Relaxed structures: HfTiO4

Biaxial strain was applied to HfTiO4 in the (001) plane. Positive strain is tensile. Indices refer to the conventional cell of the ordered crystal (C2). On the tetragonal axes of the simpler crystal in which Ti and Hf aren't told apart, (001) is of the type {001}. The atoms and the rest of the lattice relaxed, so that the only stress is the imposed one.

HfTiO4 (C2), -2% biaxial strain in the (001) plane, relaxed in PBEsol (Quantum ESPRESSO):
{"group": "C2", "cell": {"a": 5.378, "b": 5.384, "c": 5.795, "beta": 117.58}, "sites": [["Hf", "2a", 0, 0.1247, 0], ["O", "4c", 0.1929, 0.3746, 0.8855], ["O", "4c", 0.2101, 0.1253, 0.4198], ["Ti", "2b", 0, 0.3754, 0.5]]}

HfTiO4 (C2), -1% biaxial strain in the (001) plane, relaxed in PBEsol (Quantum ESPRESSO):
{"group": "C2", "cell": {"a": 5.432, "b": 5.439, "c": 5.735, "beta": 117.97}, "sites": [["Hf", "2a", 0, 0.8712, 0], ["O", "4c", 0.1939, 0.1223, 0.889], ["O", "4c", 0.2132, 0.8738, 0.4232], ["Ti", "2b", 0, 0.1365, 0.5]]}

HfTiO4 (C2), +1% biaxial strain in the (001) plane, relaxed in PBEsol (Quantum ESPRESSO):
{"group": "C2", "cell": {"a": 5.542, "b": 5.549, "c": 5.631, "beta": 118.73}, "sites": [["Hf", "2a", 0, 0.8668, 0], ["O", "4c", 0.1965, 0.1191, 0.8954], ["O", "4c", 0.2194, 0.8726, 0.4292], ["Ti", "2b", 0, 0.1499, 0.5]]}

HfTiO4 (C2), +2% biaxial strain in the (001) plane, relaxed in PBEsol (Quantum ESPRESSO):
{"group": "C2", "cell": {"a": 5.597, "b": 5.604, "c": 5.59, "beta": 119.12}, "sites": [["Hf", "2a", 0, 0.8656, 0], ["O", "4c", 0.1978, 0.1181, 0.8982], ["O", "4c", 0.2222, 0.8721, 0.4318], ["Ti", "2b", 0, 0.1541, 0.5]]}

HfTiO4 (C2), +2% biaxial strain in the (001) plane, other dimensions held, relaxed in PBEsol (Quantum ESPRESSO):
{"group": "C2", "cell": {"a": 5.597, "b": 5.604, "c": 5.705, "beta": 118.81}, "sites": [["Hf", "2a", 0, 0.8661, 0], ["O", "4c", 0.1948, 0.1186, 0.8934], ["O", "4c", 0.2199, 0.8712, 0.4255], ["Ti", "2b", 0, 0.1544, 0.5]]}
